Relaxed structures: TiCu3Al8

In TiCu3Al8 at 12 GPa, every Ti atom was replaced by Ni or Nb. Each began in the structure of TiCu3Al8, and the atoms and the lattice relaxed at 12 GPa within its symmetry.

TiCu3Al8 (C222), at 12 GPa, relaxed in WC (SIESTA):
{"group": "C222", "cell": {"a": 4.831, "b": 8.662, "c": 8.101}, "sites": [["Al", "4k", 0.25, 0.25, 0.089], ["Al", "4k", 0.25, 0.25, 0.4216], ["Al", "8l", 0.2431, 0.0971, 0.756], ["Cu", "2a", 0, 0, 0], ["Cu", "2b", 0, 0.5, 0], ["Cu", "2d", 0, 0, 0.5], ["Ti", "2c", 0, 0.5, 0.5]]}

NiCu3Al8 (C222), at 12 GPa, relaxed in r2SCAN (VASP):
{"group": "C222", "cell": {"a": 4.638, "b": 8.179, "c": 8.23}, "sites": [["Al", "4k", 0.25, 0.25, 0.0925], ["Al", "4k", 0.25, 0.25, 0.4118], ["Al", "8l", 0.2441, 0.4102, 0.7465], ["Cu", "2a", 0, 0, 0], ["Cu", "2b", 0, 0.5, 0], ["Cu", "2d", 0, 0, 0.5], ["Ni", "2c", 0, 0.5, 0.5]]}

NiCu3Al8 (C222), at 12 GPa, relaxed in PBEsol (VASP):
{"group": "C222", "cell": {"a": 4.669, "b": 8.164, "c": 8.222}, "sites": [["Al", "4k", 0.25, 0.25, 0.0929], ["Al", "4k", 0.25, 0.25, 0.4117], ["Al", "8l", 0.2439, 0.4101, 0.7465], ["Cu", "2a", 0, 0, 0], ["Cu", "2b", 0, 0.5, 0], ["Cu", "2d", 0, 0, 0.5], ["Ni", "2c", 0, 0.5, 0.5]]}

NiCu3Al8 (C222), at 12 GPa, relaxed in WC (SIESTA):
{"group": "C222", "cell": {"a": 4.658, "b": 8.212, "c": 8.26}, "sites": [["Al", "4k", 0.25, 0.25, 0.094], ["Al", "4k", 0.25, 0.25, 0.4108], ["Al", "8l", 0.2436, 0.409, 0.7465], ["Cu", "2a", 0, 0, 0], ["Cu", "2b", 0, 0.5, 0], ["Cu", "2d", 0, 0, 0.5], ["Ni", "2c", 0, 0.5, 0.5]]}

NbCu3Al8 (C222), at 12 GPa, relaxed in r2SCAN (VASP):
{"group": "C222", "cell": {"a": 5.041, "b": 8.643, "c": 7.911}, "sites": [["Al", "4k", 0.25, 0.25, 0.0815], ["Al", "4k", 0.25, 0.25, 0.4287], ["Al", "8l", 0.2368, 0.0953, 0.7591], ["Cu", "2a", 0, 0, 0], ["Cu", "2b", 0, 0.5, 0], ["Cu", "2d", 0, 0, 0.5], ["Nb", "2c", 0, 0.5, 0.5]]}

NbCu3Al8 (C222), at 12 GPa, relaxed in PBEsol (VASP):
{"group": "C222", "cell": {"a": 5.029, "b": 8.621, "c": 7.942}, "sites": [["Al", "4k", 0.25, 0.25, 0.0821], ["Al", "4k", 0.25, 0.25, 0.4255], ["Al", "8l", 0.239, 0.0946, 0.7586], ["Cu", "2a", 0, 0, 0], ["Cu", "2b", 0, 0.5, 0], ["Cu", "2d", 0, 0, 0.5], ["Nb", "2c", 0, 0.5, 0.5]]}

NbCu3Al8 (C222), at 12 GPa, relaxed in WC (SIESTA):
{"group": "C222", "cell": {"a": 5.029, "b": 8.664, "c": 7.962}, "sites": [["Al", "4k", 0.25, 0.25, 0.0828], ["Al", "4k", 0.25, 0.25, 0.4248], ["Al", "8l", 0.2399, 0.0959, 0.7582], ["Cu", "2a", 0, 0, 0], ["Cu", "2b", 0, 0.5, 0], ["Cu", "2d", 0, 0, 0.5], ["Nb", "2c", 0, 0.5, 0.5]]}
